Orthorhombic TaNbP2 from first principles

This crystal was modelled from TaMoP2 (Pmm2; itself made from MoP by substitution) by replacing Mo by Nb, then rearranging the Nb and Ta atoms into a pattern of space group Fmm2.

Method
We optimised the atoms and lattice with plane-wave PBEsol in GPAW, keeping the symmetry. For comparison we relaxed it with the machine-learned potential PET-OMat-S.

Computing times, on virtual CPUs of a shared server
Method | k-points | One run
PBEsol (GPAW) | 6×6×6 | 3.2 min on 8 CPUs
PET-OMat-S | n/a | under 1 s on 1 CPU
One run is the wall time to compute the 16-atom cell from scratch, at fixed geometry with those k-points, plus any analysis of its bands, orbitals and charges, which differs between methods.

The density of states is a broadened average over interpolated bands, and can be 20% or more from the value at the Fermi level itself. The formation energy's elemental references include orthorhombic P. The k-mesh alone can make changes of about 3% in the density of states, so its trend here is hardly resolved.

Structure
The crystal is orthorhombic (Fmm2). Its primitive cell in extended XYZ format, in Å:
16
Lattice="-3.3196 0 -5.6978 3.3196 0 -5.6978 3.3196 -6.5784 0" pbc="T T T"
P 1.66 -4.936 -4.748
P -1.659 -1.643 -4.748
P 4.979 -4.936 -4.748
P 1.659 -1.643 -4.748
P 1.658 0 -7.597
P 1.66 -3.289 -7.596
P -1.658 0 -7.597
P 1.66 -3.289 -1.898
Nb 3.32 -4.932 -8.547
Nb 0 -1.646 -8.547
Nb 0 0 -0.004
Nb 0 0 -5.698
Ta 3.32 -4.934 -2.848
Ta 0 -1.645 -2.848
Ta 3.32 -3.286 -5.695
Ta 0 -3.292 -5.695

Properties
Method | Formation energy (eV/atom) | Volume per atom (Å³) | Bulk modulus (GPa) | Density of states within 0.4 eV of E_F (states/eV per atom)
PBEsol | −1.064 | 15.55 | n/a | 0.24
PET-OMat-S | −0.956 | 16.06 | 195 | n/a

It has no band gap in PBEsol, and the states at the Fermi level are mainly Nb d and Ta d.

Stability
At 0 K, PET-OMat-S finds no imaginary vibration in a supercell of 64 atoms.